Relaxed structures from a DFT study of interstitial As in Y3Al5O12 (Ia-3d)

They can include metastable forms and reference structures, such as a clean host or a free molecule. Learned potentials proposed many of the starting structures, and made any amorphous part.

A periodic cell (Al40AsO96Y24, charge -1), relaxed in r2SCAN:
161
Lattice="0 0 -12.0104 0 12.0104 0 12.0104 0 0" pbc="T T T"
Al 8.905 1.524 -11.974
Al 3.001 4.466 -12.003
Y 8.993 4.492 -12.001
Al 0.003 5.934 -11.977
Al 8.948 7.476 -11.98
Al 11.756 0.068 -11.885
Al 3.087 10.518 -11.929
O 5.349 1.763 -11.619
O 6.593 4.191 -11.645
O 0.575 7.745 -11.608
O 11.262 10.176 -11.578
O 7.736 0.361 -11.39
O 4.214 5.612 -11.417
O 10.209 6.376 -11.41
O 9.581 2.627 -10.779
O 2.383 3.343 -10.789
O 8.394 8.627 -10.779
O 3.68 9.236 -10.782
O 2.996 11.678 -10.579
Y 0.009 3.029 -10.477
Al 5.952 3.002 -10.503
Y 5.983 8.982 -10.512
Al 11.995 9.001 -10.49
O 5.668 11.335 -10.271
O 11.688 0.576 -10.157
O 0.355 5.38 -10.202
O 6.367 6.594 -10.227
O 8.621 4.796 -9.624
O 2.613 7.213 -9.602
O 9.362 10.794 -9.595
O 7.189 2.406 -9.384
O 4.79 3.706 -9.377
O 1.221 9.627 -9.4
O 10.794 8.386 -9.344
O 3.442 1.428 -9.224
Al 4.375 11.955 -9.207
Al 8.978 3.006 -9.01
Al 2.992 3.098 -8.953
Al 1.482 6.022 -8.995
Y 4.493 6.022 -8.997
Al 7.49 6 -9.003
Y 10.488 6.012 -8.997
Al 3.007 9.003 -9.008
Al 9.002 9.009 -8.998
Y 7.448 12.001 -9.016
Al 10.498 11.99 -8.971
Y 1.594 0.076 -8.896
O 1.184 2.464 -8.605
O 10.759 3.634 -8.641
O 4.795 8.365 -8.606
O 7.219 9.591 -8.637
O 9.364 1.216 -8.414
O 2.611 4.828 -8.377
O 8.628 7.213 -8.397
O 3.411 10.729 -8.288
O 5.617 0.538 -7.863
O 6.373 5.403 -7.783
O 0.345 6.61 -7.786
O 11.638 11.39 -7.77
Y 5.955 2.977 -7.526
Al 11.966 3.042 -7.502
Y 0.019 9.015 -7.491
Al 6.014 8.991 -7.505
O 8.391 3.38 -7.232
O 2.363 8.603 -7.22
O 9.61 9.371 -7.213
O 3.639 2.775 -7.127
O 1.802 0.387 -6.59
O 10.216 5.636 -6.607
O 4.214 6.366 -6.594
O 7.795 11.636 -6.63
O 11.351 1.804 -6.42
O 0.588 4.229 -6.364
O 6.622 7.773 -6.376
O 5.431 10.197 -6.356
Y 3.078 10.489 -6.053
Al 5.999 12.007 -6.068
Al 11.984 0.009 -6.045
Al 3.046 1.53 -6.049
Y 8.986 1.505 -6.045
Y 3.013 4.521 -5.953
Al 8.997 4.502 -6.014
Al 6.012 5.994 -6.008
Al 12.008 6.014 -6.003
Al 2.987 7.493 -6.005
Y 9.009 7.504 -6.006
Al 8.993 10.504 -6.012
O 6.628 1.786 -5.67
O 5.43 4.225 -5.626
O 11.418 7.797 -5.626
O 0.602 10.238 -5.604
O 4.26 0.412 -5.463
O 7.801 5.635 -5.393
O 1.773 6.37 -5.389
O 10.2 11.644 -5.404
O 2.382 2.59 -4.781
O 9.605 3.371 -4.798
O 3.605 8.601 -4.795
O 8.385 9.367 -4.804
Al 6.033 2.996 -4.523
Y 11.989 3.02 -4.521
Al 0.02 9.006 -4.472
Y 6.001 8.988 -4.516
O 0.327 0.7 -4.352
O 11.64 5.384 -4.232
O 5.641 6.59 -4.219
O 6.401 11.413 -4.242
O 2.809 10.846 -3.808
O 8.628 1.226 -3.621
O 3.366 4.766 -3.615
O 9.385 7.191 -3.612
Al 1.719 0.192 -3.442
O 4.824 2.414 -3.389
O 7.229 3.601 -3.378
O 10.744 9.566 -3.397
O 1.201 8.338 -3.329
Y 10.463 0.042 -3.069
Al 3.031 3.006 -3.002
Al 8.988 3.001 -3.005
Al 10.487 5.941 -3.036
Y 1.509 5.984 -2.997
Al 4.512 5.974 -3.014
Y 7.497 5.99 -3.008
Al 3.027 8.987 -2.99
Al 8.97 9.001 -3.036
Y 4.578 11.99 -3.003
Al 7.515 12.007 -3.02
O 7.222 8.372 -2.657
O 4.832 9.579 -2.688
O 10.771 2.39 -2.635
O 1.198 3.576 -2.626
O 2.718 1.255 -2.478
O 9.358 4.763 -2.4
O 3.376 7.167 -2.423
O 8.645 10.793 -2.419
As 0.641 11.065 -1.853
O 6.432 0.624 -1.787
O 5.637 5.365 -1.801
O 11.614 6.457 -1.784
Y 5.986 2.984 -1.501
Al 11.985 2.981 -1.491
Y 11.741 8.673 -1.454
Al 6.002 8.974 -1.522
O 8.375 2.644 -1.209
O 3.613 3.353 -1.215
O 9.506 8.586 -1.226
O 2.651 9.309 -1.194
O 4.282 11.609 -0.753
O 1.771 5.594 -0.593
O 7.774 6.334 -0.601
O 10.105 0.397 -0.543
O 5.428 7.751 -0.395
O 6.626 10.188 -0.404
O 0.515 1.794 -0.302
O 11.375 4.193 -0.347
O 1.49 11.474 -0.269
Y 2.954 1.396 -0.015
Al 5.987 5.974 -0.002
Y 3.016 7.49 -0.016
Y 8.946 10.497 -0.001
Al 5.983 11.982 -0.024

A periodic cell (Al40AsO96Y24, charge +1), relaxed in r2SCAN:
161
Lattice="0 0 -12.0104 0 12.0104 0 12.0104 0 0" pbc="T T T"
Al 11.999 5.981 -11.994
Y 2.997 7.502 -11.999
Al 8.965 7.495 -11.996
Y 8.991 10.512 -12
Al 6.037 11.993 -11.993
Al 11.964 11.987 -11.972
Y 3.039 1.461 -11.919
Al 2.96 4.519 -11.947
Al 3.081 10.53 -11.848
O 6.601 4.217 -11.666
O 5.415 1.787 -11.64
O 0.613 7.79 -11.642
O 11.346 10.185 -11.586
O 7.793 0.371 -11.414
O 4.196 5.652 -11.408
O 10.21 6.387 -11.412
O 1.774 11.61 -11.358
O 9.606 2.629 -10.806
O 2.373 3.359 -10.77
O 8.395 8.635 -10.784
O 3.624 9.307 -10.759
Al 6.018 3.01 -10.518
Y 11.995 2.982 -10.512
Al 0.002 8.99 -10.483
Y 6.031 8.996 -10.501
O 11.635 0.603 -10.219
O 0.36 5.397 -10.221
O 6.372 6.601 -10.237
O 5.683 11.373 -10.193
O 3.39 1.19 -9.608
O 8.634 4.793 -9.63
O 2.631 7.209 -9.611
O 9.375 10.794 -9.612
O 7.228 2.404 -9.39
O 4.792 3.627 -9.416
O 10.791 8.392 -9.361
O 1.223 9.602 -9.368
Y 7.527 -0.001 -9.006
Al 10.499 0.001 -9.008
Al 3.014 2.997 -9.026
Al 9.009 3.003 -9.02
Al 1.486 6.01 -9.012
Y 4.509 6 -9.023
Al 7.504 6.003 -9.016
Y 10.496 6.008 -9.011
Al 3.011 8.986 -8.986
Al 9.009 9.007 -9.002
Y 1.5 11.989 -9.002
Al 4.538 11.991 -9
O 10.788 3.603 -8.661
O 1.225 2.389 -8.626
O 4.8 8.382 -8.63
O 7.233 9.604 -8.629
O 9.382 1.223 -8.405
O 2.619 4.786 -8.417
O 8.627 7.223 -8.408
O 3.393 10.78 -8.418
O 5.683 0.607 -7.814
O 6.378 5.389 -7.802
O 0.362 6.655 -7.814
O 11.628 11.409 -7.794
Y 6.018 3.005 -7.52
Al 12.005 3.015 -7.522
Al 6.018 8.992 -7.509
Y 12 9.026 -7.5
O 3.694 2.626 -7.305
O 8.404 3.373 -7.233
O 2.394 8.646 -7.223
O 9.627 9.385 -7.215
O 1.795 0.316 -6.683
O 4.215 6.356 -6.663
O 10.184 5.67 -6.634
O 7.835 11.655 -6.606
O 11.397 1.811 -6.376
O 0.509 4.31 -6.447
O 6.617 7.772 -6.381
O 5.427 10.209 -6.382
Al 3.038 1.46 -6.171
Y 2.959 4.515 -6.121
Al 3.006 7.478 -6.063
Al 0.011 0.022 -6.044
Y 9.011 1.518 -6.008
Al 8.979 4.525 -6.03
Al 5.994 5.99 -6.018
Al 11.98 6.056 -6.047
Y 8.991 7.513 -6.019
Y 3.01 10.492 -6.01
Al 9.047 10.524 -5.995
Al 6.045 12.003 -6.042
O 6.602 1.799 -5.623
O 5.357 4.218 -5.642
O 11.412 7.822 -5.64
O 0.607 10.256 -5.611
O 4.286 0.354 -5.536
O 7.766 5.631 -5.398
O 1.773 6.39 -5.426
O 10.269 11.661 -5.373
O 2.131 2.682 -5.234
O 9.581 3.405 -4.798
O 3.674 8.539 -4.845
O 8.399 9.39 -4.805
Al 5.941 3.001 -4.506
Y 11.888 3.165 -4.547
Y 6.056 9.005 -4.531
Al 12.008 9.029 -4.493
O 11.594 5.466 -4.254
O 0.407 0.773 -4.194
O 5.633 6.615 -4.226
O 6.397 11.399 -4.236
As 2.111 1.309 -3.715
O 2.69 10.561 -3.66
O 8.657 1.219 -3.613
O 3.335 4.877 -3.645
O 9.344 7.218 -3.619
O 4.654 2.45 -3.364
O 7.173 3.578 -3.372
O 10.757 9.58 -3.39
O 1.196 8.428 -3.31
Al 3.122 8.867 -3.129
Y 4.526 11.968 -3.09
Al 7.523 0.004 -3.011
Y 10.564 0.025 -2.997
Al 8.98 2.994 -3.003
Al 4.508 6.04 -3.013
Y 7.487 5.995 -3.013
Al 10.461 6.002 -3.015
Y 1.438 6.089 -3.044
Al 8.981 9.019 -3.029
Al 2.963 3.338 -2.838
O 4.818 9.57 -2.653
O 10.788 2.433 -2.64
O 1.138 3.852 -2.597
O 7.227 8.395 -2.647
O 9.347 4.78 -2.408
O 3.364 7.23 -2.366
O 8.659 10.807 -2.405
Al 1.818 10.984 -2.212
O 2.569 0.49 -1.906
O 6.35 0.606 -1.822
O 5.597 5.387 -1.797
O 11.592 6.584 -1.784
O 0.195 11.185 -1.721
Y 6.009 2.977 -1.498
Al 11.999 3.027 -1.503
Al 6.032 9.001 -1.501
Y 11.78 8.877 -1.449
O 8.382 2.627 -1.221
O 3.543 3.366 -1.155
O 9.553 8.623 -1.216
O 2.386 9.586 -1.214
O 10.218 0.373 -0.598
O 1.776 5.655 -0.58
O 7.77 6.365 -0.615
O 0.589 1.771 -0.399
O 5.391 7.793 -0.379
O 6.656 10.203 -0.371
O 4.318 11.58 -0.437
O 11.387 4.214 -0.344
Al 9.002 1.504 -0.007
Y 9.002 4.5 0.001
Al 5.993 6 -0.013

A periodic cell (Al40AsO96Y24, charge +3), relaxed in r2SCAN:
161
Lattice="0 0 -12.0104 0 12.0104 0 12.0104 0 0" pbc="T T T"
Al 9.039 1.476 -11.971
O 0.698 7.707 -11.732
O 5.386 1.793 -11.631
O 6.628 4.214 -11.642
O 11.479 10.147 -11.462
O 7.769 0.384 -11.416
O 4.23 5.633 -11.402
O 10.263 6.4 -11.373
O 1.784 11.656 -11.4
O 2.422 3.382 -10.801
O 8.357 8.588 -10.818
O 3.591 9.372 -10.801
O 9.673 2.591 -10.726
Al 6.009 3.009 -10.512
Y 0.086 3.158 -10.52
Al 0.265 8.805 -10.53
Y 5.969 8.992 -10.523
O 11.53 0.29 -10.247
O 0.382 5.411 -10.224
O 6.365 6.618 -10.228
O 5.649 11.392 -10.232
Al 10.917 10.649 -9.757
O 9.212 10.708 -9.741
O 3.413 1.212 -9.614
O 8.626 4.804 -9.629
O 2.585 7.255 -9.621
O 7.227 2.406 -9.377
O 4.803 3.617 -9.371
O 10.88 8.735 -9.407
O 1.242 9.67 -9.354
Y 1.666 0.003 -9.028
Al 4.558 0.004 -9.008
Al 3.05 3.031 -9.007
Al 8.927 3.093 -9.014
Y 10.499 5.943 -8.987
Al 1.515 6.009 -8.998
Y 4.511 6.012 -9.003
Al 7.492 6.02 -9.021
Al 3.042 9.002 -8.998
Al 8.866 8.969 -9.007
Y 7.507 11.974 -9.03
O 1.29 2.453 -8.654
As 10.982 1.023 -8.55
O 10.81 3.681 -8.604
O 4.772 8.384 -8.638
O 7.164 9.586 -8.634
O 2.642 4.808 -8.395
O 8.683 7.209 -8.448
O 3.41 10.805 -8.402
O 9.281 1.215 -8.338
O 11.425 11.336 -8.031
O 5.662 0.609 -7.792
O 6.384 5.405 -7.797
O 0.343 6.636 -7.817
Y 5.996 3.001 -7.494
Al 0.076 3.068 -7.5
Al 5.97 8.988 -7.49
Y 0.057 8.901 -7.433
O 9.59 9.356 -7.255
O 3.605 2.625 -7.217
O 8.409 3.368 -7.208
O 2.396 8.64 -7.218
O 1.718 0.348 -6.637
O 10.23 5.635 -6.6
O 4.225 6.374 -6.61
O 7.785 11.631 -6.61
O 11.419 1.769 -6.391
O 6.621 7.786 -6.378
O 5.374 10.213 -6.372
O 0.626 4.239 -6.347
Al 2.972 1.492 -6.016
Y 3.029 4.5 -5.98
Al 9.015 4.501 -5.987
Al 6.011 6.001 -6.002
Al 12.006 5.998 -5.974
Al 3.014 7.5 -5.999
Y 8.991 7.503 -5.99
Y 3.025 10.498 -5.981
Al 9.016 10.505 -6.034
Al 5.991 11.997 -6.012
Y 8.894 1.506 -5.881
Al 0.025 0.002 -5.832
O 0.554 10.229 -5.663
O 6.596 1.78 -5.618
O 5.402 4.216 -5.634
O 11.407 7.783 -5.611
O 4.188 0.361 -5.425
O 7.797 5.63 -5.393
O 1.782 6.381 -5.41
O 10.233 11.661 -5.431
O 2.367 2.611 -4.791
O 9.621 3.367 -4.769
O 3.599 8.641 -4.79
O 8.418 9.382 -4.801
Al 5.99 3.005 -4.491
Y 12.004 3.028 -4.466
Y 6.006 9 -4.505
Al 11.993 9.013 -4.488
O 0.359 0.607 -4.154
O 11.64 5.385 -4.21
O 5.637 6.609 -4.219
O 6.353 11.406 -4.227
O 8.627 1.209 -3.588
O 3.363 4.781 -3.612
O 9.38 7.218 -3.613
O 2.612 10.793 -3.621
O 4.774 2.385 -3.374
O 7.222 3.587 -3.358
O 1.199 8.409 -3.366
O 10.788 9.633 -3.367
Y 4.491 0.004 -3.007
Al 2.998 2.992 -3.003
Al 9.008 3.005 -2.97
Y 1.505 5.996 -3.004
Al 4.503 5.997 -3.01
Y 7.502 5.997 -3.003
Al 10.502 5.998 -3.005
Al 2.998 9.008 -3.006
Al 9.001 8.996 -3.023
Al 1.505 11.994 -2.965
Al 7.475 12.008 -3.008
Y 10.473 12.002 -2.966
O 10.789 2.37 -2.611
O 1.206 3.587 -2.622
O 7.222 8.403 -2.634
O 4.776 9.613 -2.64
O 2.614 1.208 -2.365
O 9.381 4.782 -2.386
O 3.368 7.219 -2.408
O 8.606 10.786 -2.417
O 6.358 0.608 -1.79
O 5.633 5.396 -1.788
O 11.636 6.608 -1.797
O 0.361 11.369 -1.764
Y 6.003 2.999 -1.497
Al 12.002 2.988 -1.492
Al 5.987 8.995 -1.519
Y 11.996 8.979 -1.527
O 8.444 2.617 -1.178
O 3.623 3.36 -1.225
O 9.632 8.645 -1.216
O 2.384 9.386 -1.219
O 10.219 0.285 -0.581
O 1.804 5.599 -0.634
O 7.816 6.353 -0.611
O 4.212 11.647 -0.605
O 11.407 4.225 -0.375
O 5.402 7.782 -0.382
O 6.571 10.223 -0.386
O 0.555 1.791 -0.303
Al 0.029 0.009 -0.074
Y 3.058 7.483 -0.058
Y 8.819 10.477 -0.104
Al 5.985 0.02 -0.004
Y 3.037 1.512 -0.013
Al 3.034 4.5 -0.019
Y 9.007 4.495 -0.013
Al 0.015 5.978 -0.049
Al 6.019 5.995 -0.004
Al 9.025 7.49 -0.01
Al 3.006 10.511 -0.011

A periodic cell (Al40AsO96Y24, charge +5), relaxed in r2SCAN:
161
Lattice="0 0 -12.0104 0 12.0104 0 12.0104 0 0" pbc="T T T"
Al 5.995 0.009 -12
Al 3.019 4.506 -12.004
Al 6.008 6.006 -12.001
Al 9.024 1.522 -11.942
O 5.369 1.791 -11.599
O 6.638 4.217 -11.606
O 0.598 7.786 -11.6
O 11.443 10.311 -11.558
O 7.791 0.396 -11.361
O 4.225 5.621 -11.376
O 10.221 6.386 -11.41
O 1.724 11.662 -11.39
O 2.384 3.354 -10.763
O 8.418 8.643 -10.777
O 3.615 9.414 -10.791
O 9.623 2.673 -10.689
Y 0.067 3.136 -10.715
Al 5.995 3.011 -10.501
Al 0.016 9.023 -10.506
Y 5.998 9.008 -10.509
O 0.327 5.366 -10.274
O 6.357 6.622 -10.199
O 5.627 11.428 -10.197
O 2.719 7.27 -9.686
O 11.65 0.997 -9.625
O 8.652 4.858 -9.581
O 9.308 10.793 -9.629
O 3.297 1.203 -9.539
O 4.787 3.627 -9.357
O 1.245 9.584 -9.364
O 7.207 2.382 -9.349
Al 1.524 6.159 -9.27
O 10.826 8.413 -9.343
Al 8.82 3.14 -9.052
Y 10.431 6.174 -9.09
Al 4.505 0.015 -8.979
Al 3.107 2.983 -9.03
Y 4.537 6.022 -8.991
Al 7.477 6.045 -8.975
Al 3.068 8.998 -9.004
Al 8.953 9.009 -8.985
Y 1.599 11.796 -9.016
Y 7.421 11.989 -9.024
Al 10.482 11.764 -8.92
O 4.805 8.383 -8.621
O 7.204 9.636 -8.632
O 10.922 3.64 -8.517
O 2.401 4.764 -8.491
O 1.054 2.62 -8.441
O 8.613 7.255 -8.383
O 3.425 10.762 -8.382
O 9.678 1.274 -8.255
As 11.389 2.007 -8.111
Al 0.724 4.338 -7.865
O 0.394 6.237 -7.884
O 5.622 0.646 -7.782
O 6.376 5.376 -7.78
O 11.678 11.274 -7.769
Y 5.975 3.015 -7.451
Y 0.029 8.995 -7.462
Al 6.01 9.006 -7.488
O 3.549 2.703 -7.224
O 8.45 3.349 -7.238
O 2.376 8.59 -7.246
O 9.618 9.405 -7.232
O 1.769 0.344 -6.666
O 7.798 11.669 -6.656
O 10.261 5.642 -6.603
O 4.209 6.338 -6.633
O 11.438 1.698 -6.449
O 6.615 7.784 -6.367
O 5.41 10.23 -6.366
O 0.697 4.285 -6.178
Al 2.973 1.501 -6.03
Al 9.045 4.505 -6.004
Al 6.024 6.008 -5.988
Al 3.016 7.497 -6.004
Y 8.99 7.51 -5.974
Y 3.054 10.488 -5.978
Al 8.989 10.514 -6.008
Al 5.98 12.005 -5.993
Al 0.049 11.88 -5.942
Y 8.859 1.499 -5.844
Y 3.105 4.518 -5.79
Al 11.992 6.019 -5.829
O 11.443 7.777 -5.661
O 6.598 1.792 -5.615
O 5.412 4.211 -5.597
O 0.631 10.175 -5.606
O 4.202 0.381 -5.426
O 7.81 5.62 -5.406
O 10.221 11.657 -5.415
O 1.801 6.401 -5.349
O 2.409 2.593 -4.763
O 9.645 3.353 -4.797
O 3.623 8.632 -4.796
O 8.398 9.391 -4.788
Y 0.034 2.99 -4.514
Al 6.005 2.997 -4.456
Al 0.009 8.971 -4.474
Y 6.008 9.005 -4.484
O 0.373 0.607 -4.268
O 5.632 6.596 -4.212
O 6.376 11.424 -4.213
O 11.628 5.402 -4.141
O 8.617 1.211 -3.585
O 3.381 4.777 -3.551
O 9.375 7.226 -3.605
O 2.645 10.79 -3.64
O 10.791 9.604 -3.382
O 4.787 2.388 -3.338
O 7.237 3.589 -3.345
O 1.215 8.385 -3.341
Al 1.519 12.006 -3.062
Y 10.483 11.988 -3.056
Al 3.003 2.969 -2.971
Al 9.018 3.005 -2.975
Y 1.509 6.008 -2.96
Al 4.519 6.011 -2.969
Y 7.5 6.007 -3.002
Al 10.487 6.019 -2.962
Al 3.008 9.009 -3.004
Al 9.004 9.008 -2.998
Y 4.503 12.007 -2.994
Al 7.487 12.004 -2.965
O 10.791 2.347 -2.666
O 1.213 3.585 -2.65
O 7.227 8.414 -2.619
O 4.785 9.621 -2.619
O 2.609 1.195 -2.368
O 9.371 4.787 -2.375
O 3.378 7.225 -2.382
O 8.65 10.81 -2.372
O 0.361 11.378 -1.879
O 6.364 0.61 -1.755
O 5.643 5.388 -1.761
O 11.634 6.645 -1.772
Al 11.99 2.974 -1.567
Y 6.012 2.998 -1.479
Al 6.007 9.019 -1.492
Y 12.006 8.986 -1.509
O 8.444 2.627 -1.173
O 3.594 3.353 -1.189
O 9.635 8.661 -1.2
O 2.373 9.397 -1.213
O 1.784 5.636 -0.569
O 7.791 6.384 -0.594
O 4.199 11.654 -0.577
O 10.274 0.39 -0.475
O 11.395 4.222 -0.452
O 0.559 1.769 -0.361
O 5.403 7.795 -0.359
O 6.61 10.238 -0.349
Al 0.053 11.958 -0.216
Al 11.991 6.041 -0.058
Y 3.065 7.532 -0.055
Y 3.029 1.494 -0.021
Y 8.975 4.53 -0.042
Al 8.998 7.527 -0.008
Al 2.985 10.517 0
Y 8.966 10.518 -0.025

A periodic cell (Al40AsO96Y24, charge -2, atomic moments summing to 0.8 μB), relaxed in r2SCAN:
161
Lattice="0 0 -12.0104 0 12.0104 0 12.0104 0 0" pbc="T T T"
Y 3.001 1.479 -11.995
Y 9.005 4.506 -11.998
Al 6.015 6.001 -11.999
Al 12.005 6.091 -12.001
Y 2.991 7.513 -11.966
Al 8.989 7.498 -12.006
Y 9.049 10.532 -11.99
Al 6.02 12.003 -11.998
O 11.342 10.198 -11.925
O 5.411 1.785 -11.627
O 6.606 4.213 -11.621
O 0.579 7.862 -11.629
O 1.787 11.578 -11.481
O 7.787 0.364 -11.415
O 4.247 5.634 -11.417
O 10.217 6.372 -11.416
O 9.368 2.723 -10.789
O 2.497 3.406 -10.78
O 8.363 8.601 -10.795
O 3.668 9.367 -10.797
Al 6.022 2.991 -10.491
Y 0.268 3.28 -10.513
Y 6.011 9.004 -10.487
Al 11.955 9.213 -10.477
As 11.165 0.923 -10.386
O 0.399 5.525 -10.211
O 6.38 6.595 -10.201
O 5.603 11.407 -10.217
O 3.338 1.197 -9.618
O 8.643 4.82 -9.562
O 2.738 7.15 -9.629
O 11.637 10.75 -9.6
O 9.115 10.707 -9.52
O 4.805 3.596 -9.355
O 10.737 8.341 -9.395
O 7.194 2.389 -9.322
O 1.36 9.3 -9.348
Y 7.448 0.017 -8.989
Al 3.04 2.977 -8.966
Al 9.009 2.996 -8.978
Y 4.525 5.962 -9.006
Al 7.502 6.004 -8.972
Al 1.535 6.063 -8.969
Y 10.509 6.051 -9.004
Al 3.055 8.948 -8.971
Al 8.942 8.959 -8.994
Al 4.455 11.992 -8.999
Y 1.378 11.943 -8.943
O 10.817 3.631 -8.666
Al 10.363 11.697 -8.712
O 1.291 2.462 -8.572
O 4.784 8.353 -8.608
O 7.147 9.534 -8.597
O 2.641 4.798 -8.378
O 3.353 10.769 -8.383
O 8.612 7.218 -8.342
O 9.248 1.124 -8.204
O 5.584 0.58 -7.767
O 6.375 5.389 -7.764
O 0.385 6.625 -7.771
Y 0 9.082 -7.563
Y 6.019 2.992 -7.481
Al 12.001 2.994 -7.514
Al 5.963 8.971 -7.461
O 11.591 11.46 -7.458
O 3.66 2.631 -7.198
O 8.41 3.393 -7.205
O 2.444 8.615 -7.159
O 9.603 9.41 -7.201
O 1.814 0.378 -6.562
O 10.229 5.647 -6.601
O 4.225 6.355 -6.576
O 7.747 11.596 -6.55
O 0.599 4.235 -6.378
O 11.397 1.836 -6.323
O 6.593 7.773 -6.335
O 5.37 10.198 -6.338
Al 3.036 1.5 -5.991
Y 8.988 1.498 -5.981
Y 2.995 4.499 -6.008
Al 9.017 4.515 -5.995
Al 0.007 6.024 -6.013
Al 6.009 5.993 -5.979
Al 3.025 7.491 -5.955
Y 9.02 7.512 -5.995
Y 3.001 10.494 -5.986
Al 8.986 10.505 -5.95
Al 5.995 11.99 -5.985
Al 0.028 0.046 -5.881
O 11.411 7.807 -5.66
O 6.609 1.782 -5.624
O 5.414 4.213 -5.616
O 0.664 10.232 -5.55
O 4.234 0.367 -5.368
O 7.801 5.641 -5.388
O 1.797 6.362 -5.375
O 10.174 11.647 -5.305
O 2.425 2.644 -4.794
O 9.604 3.39 -4.775
O 8.383 9.34 -4.776
O 3.641 8.615 -4.746
Al 6.022 3.003 -4.49
Y 11.996 3.047 -4.509
Al 0.018 8.988 -4.508
Y 6.01 8.996 -4.475
O 0.391 0.672 -4.2
O 11.642 5.424 -4.219
O 5.646 6.595 -4.195
O 6.375 11.398 -4.195
O 8.625 1.226 -3.587
O 3.396 4.789 -3.607
O 9.379 7.206 -3.612
O 2.68 10.787 -3.609
O 4.817 2.4 -3.36
O 7.231 3.62 -3.367
O 1.243 8.375 -3.388
O 10.787 9.565 -3.387
Al 1.556 0.018 -3.063
Al 3.024 3.003 -3.009
Al 9.019 3.003 -2.984
Y 1.521 5.998 -3.008
Al 4.519 5.993 -2.983
Y 7.514 5.995 -2.99
Al 10.513 6.005 -2.998
Al 3.024 8.992 -2.985
Al 8.998 8.985 -2.99
Y 4.531 12.003 -2.986
Al 7.518 12.003 -2.984
Y 10.496 11.973 -3.038
O 1.238 3.655 -2.668
O 10.81 2.46 -2.648
O 7.21 8.364 -2.622
O 4.808 9.604 -2.606
O 2.683 1.215 -2.444
O 9.383 4.802 -2.384
O 3.386 7.199 -2.377
O 8.606 10.742 -2.435
O 0.424 11.371 -1.918
O 6.385 0.604 -1.775
O 5.647 5.379 -1.776
O 11.655 6.609 -1.792
Al 0.026 3.046 -1.527
Y 6.035 2.99 -1.487
Y 12.006 8.941 -1.531
Al 6.021 8.993 -1.478
O 8.398 2.65 -1.222
O 3.619 3.362 -1.223
O 9.569 8.601 -1.228
O 2.432 9.351 -1.219
O 10.105 0.383 -0.914
O 1.796 5.639 -0.579
O 7.78 6.36 -0.598
O 4.235 11.641 -0.608
O 0.772 1.835 -0.517
O 11.437 4.253 -0.371
O 5.414 7.778 -0.355
O 6.61 10.216 -0.355
Al 0.089 11.954 -0.248
Al 9.03 1.485 -0.009
Al 3.051 4.516 -0.027
Al 3.045 10.48 -0.008
